Relaxed structures: SnSSe

In SnSSe, every Sn atom was replaced by Ti, V or Ge. Each began in the structure of SnSSe, and the atoms and the lattice relaxed within its symmetry.

SnSSe (P3m1), relaxed in PBE+D3(BJ):
{"group": "P3m1", "cell": {"a": 3.754, "c": 17.728}, "sites": [["S", "1b", "1/3", "2/3", 0.9188], ["S", "1c", "2/3", "1/3", 0.0825], ["S", "1c", "2/3", "1/3", 0.417], ["Se", "1b", "1/3", "2/3", 0.2437], ["Se", "1b", "1/3", "2/3", 0.5763], ["Se", "1c", "2/3", "1/3", 0.759], ["Sn", "1a", 0, 0, 0.0006], ["Sn", "1a", 0, 0, 0.3346], ["Sn", "1a", 0, 0, 0.6676]]}

TiSSe (P3m1), relaxed in PBE+D3(BJ):
{"group": "P3m1", "cell": {"a": 3.414, "c": 17.134}, "sites": [["S", "1b", "1/3", "2/3", 0.9185], ["S", "1c", "2/3", "1/3", 0.0829], ["S", "1c", "2/3", "1/3", 0.4162], ["Se", "1b", "1/3", "2/3", 0.2419], ["Se", "1b", "1/3", "2/3", 0.5753], ["Se", "1c", "2/3", "1/3", 0.7603], ["Ti", "1a", 0, 0, 0.0008], ["Ti", "1a", 0, 0, 0.3363], ["Ti", "1a", 0, 0, 0.6679]]}

VSSe (P3m1), spin-polarized, relaxed in PBE+D3(BJ):
{"group": "P3m1", "cell": {"a": 3.225, "c": 17.363}, "sites": [["S", "1b", "1/3", "2/3", 0.9173], ["S", "1c", "2/3", "1/3", 0.0828], ["S", "1c", "2/3", "1/3", 0.418], ["Se", "1b", "1/3", "2/3", 0.2432], ["Se", "1b", "1/3", "2/3", 0.5749], ["Se", "1c", "2/3", "1/3", 0.7592], ["V", "1a", 0, 0, 0.0001], ["V", "1a", 0, 0, 0.3374], ["V", "1a", 0, 0, 0.667]]}

VSSe (P3m1), held on the lattice of SnSSe, spin-polarized, relaxed in PBE+D3(BJ):
{"group": "P3m1", "cell": {"a": 3.754, "c": 17.727}, "sites": [["S", "1b", "1/3", "2/3", 0.9361], ["S", "1c", "2/3", "1/3", 0.0689], ["S", "1c", "2/3", "1/3", 0.3614], ["Se", "1b", "1/3", "2/3", 0.2186], ["Se", "1b", "1/3", "2/3", 0.6253], ["Se", "1c", "2/3", "1/3", 0.782], ["V", "1a", 0, 0, 0.0019], ["V", "1a", 0, 0, 0.3024], ["V", "1a", 0, 0, 0.7034]]}
